MnHg2VF10 (P21/c)

The starting structure is that of CdMnF5 (P21/c), with the Mn on one of its sites replaced by V, and Cd replaced by Hg.

VASP relaxed the atoms and the lattice in PBE+U, with PBE PAW potentials (F, V_pv, Mn_pv, Hg), a 520 eV cutoff, Gaussian smearing of 0.05 eV, U = 3.25 eV on V d, U = 3.9 eV on Mn d and 3×4×3 k-points along the computed cell's own vectors. r2SCAN was run once at that geometry, with no U, from the same starting spins. The spins are collinear and spin–orbit coupling is left out, so no moment has an orbital part. An atom's moment is the part within a sphere round it, so the atoms' moments needn't add up to the cell's. In a test, such moments on V to Ni lay typically 0.2 to 0.4 μB from measured ordered moments. In a test, a search of spin orders like the one below ended with antiparallel spins for three in four known antiferromagnets, and with parallel ones for seven in eight ferromagnets.

Computing times, on virtual CPUs of a shared server
Method | k-points | Work | Runs | Total CPU time
PBE+U (VASP) | 3×4×3 | 1 cell of 28 atoms, relaxed | 11 | 38 h
r2SCAN (VASP) | 3×4×3 | 1 cell of 28 atoms, fixed geometry | 1 | 2.8 h
A total includes any relaxation, mostly from another method's geometry, and further runs for band edges, spin states, other properties or references, whose cells and meshes can differ.

The PBE+U formation energy is against the pure elements, each relaxed by the same method but with no U on V or Mn. It includes the fitted corrections of Wang et al. (2021) that the Materials Project uses: −0.462 eV for each F, −1.700 eV for each V and −1.668 eV for each Mn. In a test on known compounds, such values lay typically 0.05 eV per atom from measured enthalpies, and over 0.18 in one case of ten. It doesn't show whether the crystal is stable against other compounds.

The crystal is monoclinic, P21/c (No. 14), with a = 8.010 Å, b = 6.614 Å, c = 9.148 Å, β = 116.2°. These and the sites are of the conventional cell, and the computed one has 28 atoms.

Element | Site | Position | Spin moment in PBE+U (μB) | Spin moment in r2SCAN (μB)
F | 4e | 0.0412, 0.7163, 0.0205 | −0.01 | 0.00
F | 4e | 0.2699, 0.0750, 0.0205 | 0.03 | 0.04
F | 4e | 0.5519, 0.2942, 0.0288 | 0.00 | 0.00
F | 4e | 0.0874, 0.0242, 0.2276 | 0.00 | 0.01
F | 4e | 0.3673, 0.4515, 0.2673 | 0.00 | 0.00
V | 2b | 1/2, 0, 0 | 1.89 | 1.78
Mn | 2a | 0, 0, 0 | 3.86 | 3.83
Hg | 4e | 0.2517, 0.0453, 0.4979 | 0.01 | 0.02

Property | Method and value
Net spin moment of the 28-atom cell | PBE+U gives 12.00 μB, r2SCAN gives 12.00 μB
Formation energy | PBE+U gives −2.437 eV/atom
Volume | PBE+U gives 15.54 Å³ per atom

In PBE+U the state given has parallel spins, and a gap at the computed k-points. Its spins started with sizes of 3 μB on V and 5 μB on Mn. The crystal was first relaxed from a start with parallel spins, and two other patterns of signs were then tried at that geometry. The first state is the one given. The nearest other had antiparallel spins that don't cancel, with a net moment of 4.00 μB for this cell, and lay 6 meV per atom of Mn or V above it. So small a difference leaves the true order open. The relaxation kept the symmetry of the atoms and their starting spins. Any distortions of under 0.02 Å were then averaged out.